Relaxed structures: PbHfO3

In PbHfO3, a fraction x of the Hf atoms was replaced by Zr. Every composition used one cell of 10 atoms with 2 of these sites, and the atoms and the lattice relaxed.

PbHfO3 (R-3), relaxed in optB88-vdW (VASP):
{"group": "R-3", "cell": {"a": 5.574, "c": 18.108}, "sites": [["Hf", "6c", 0, 0, 0.3371], ["O", "18f", 0.0052, 0.6319, 0.9377], ["Pb", "6c", 0, 0, 0.1229]]}

PbHfO3 (R-3), relaxed in mBEEF (VASP) (doubtful: it relaxed to a cell whose proportions differ from the given one's by over 8%):
{"group": "R-3", "cell": {"a": 5.471, "c": 20.842}, "sites": [["Hf", "6c", 0, 0, 0.3338], ["O", "18f", 0.0007, 0.6393, 0.9471], ["Pb", "6c", 0, 0, 0.1065]]}

Pb2HfZrO6 (R3), relaxed in PBEsol (VASP) (doubtful):
{"group": "R3", "cell": {"a": 5.537, "c": 18.314}, "sites": [["Hf", "3a", 0, 0, 0.3361], ["O", "9b", 0.0071, 0.6377, 0.9389], ["O", "9b", 0.0336, 0.3346, 0.3945], ["Pb", "3a", 0, 0, 0.1205], ["Pb", "3a", 0, 0, 0.8795], ["Zr", "3a", 0, 0, 0.6638]]}

Pb2HfZrO6 (R3), relaxed in optB88-vdW (VASP):
{"group": "R3", "cell": {"a": 5.616, "c": 17.764}, "sites": [["Hf", "3a", 0, 0, 0.6614], ["O", "9b", 0.004, 0.3752, 0.9359], ["O", "9b", 0.0438, 0.7008, 0.3973], ["Pb", "3a", 0, 0, 0.1251], ["Pb", "3a", 0, 0, 0.8751], ["Zr", "3a", 0, 0, 0.3388]]}

Pb2HfZrO6 (R3), relaxed in r2SCAN (our DFT code):
{"group": "R3", "cell": {"a": 5.524, "c": 19.81}, "sites": [["Hf", "3a", 0, 0, 0.3343], ["O", "9b", 0.0008, 0.3598, 0.0562], ["O", "9b", 0.0037, 0.6426, 0.9438], ["Pb", "3a", 0, 0, 0.1122], ["Pb", "3a", 0, 0, 0.8878], ["Zr", "3a", 0, 0, 0.6657]]}

Pb2HfZrO6 (R3), relaxed in mBEEF (VASP) (doubtful: it relaxed to a cell whose proportions differ from the given one's by over 8%):
{"group": "R3", "cell": {"a": 5.51, "c": 20.655}, "sites": [["Hf", "3a", 0, 0, 0.3339], ["O", "9b", 0.0029, 0.3614, 0.0535], ["O", "9b", 0.0046, 0.6425, 0.9465], ["Pb", "3a", 0, 0, 0.1072], ["Pb", "3a", 0, 0, 0.8928], ["Zr", "3a", 0, 0, 0.666]]}

PbZrO3 (R-3), relaxed in PBEsol (our DFT code):
{"group": "R-3", "cell": {"a": 5.561, "c": 18.296}, "sites": [["O", "18f", 0.0045, 0.3675, 0.9387], ["Pb", "6c", 0, 0, 0.1204], ["Zr", "6c", 0, 0, 0.3367]]}

PbZrO3 (R-3), relaxed in optB88-vdW (VASP) (doubtful: it relaxed to a cell whose proportions differ from the given one's by over 8%):
{"group": "R-3", "cell": {"a": 5.67, "c": 17.259}, "sites": [["O", "18f", 0.0096, 0.6268, 0.9332], ["Pb", "6c", 0, 0, 0.1282], ["Zr", "6c", 0, 0, 0.3415]]}

PbZrO3 (R-3), relaxed in r2SCAN (our DFT code):
{"group": "R-3", "cell": {"a": 5.55, "c": 19.557}, "sites": [["O", "18f", 0.0017, 0.642, 0.9431], ["Pb", "6c", 0, 0, 0.1133], ["Zr", "6c", 0, 0, 0.3346]]}
